Relaxed structures: FeCo2In

In FeCo2In, every In atom was replaced by Si or Ge. Each began in the structure of FeCo2In, and the atoms and the lattice relaxed within its symmetry.

FeCo2Ge (Fm-3m), held on the lattice of FeCo2In, spin-polarized, relaxed in PBEsol (GPAW):
{"group": "Fm-3m", "cell": {"a": 5.89}, "sites": [["Co", "8c", 0.25, 0.25, 0.25], ["Fe", "4a", 0, 0, 0], ["Ge", "4b", 0, 0, 0.5]]}
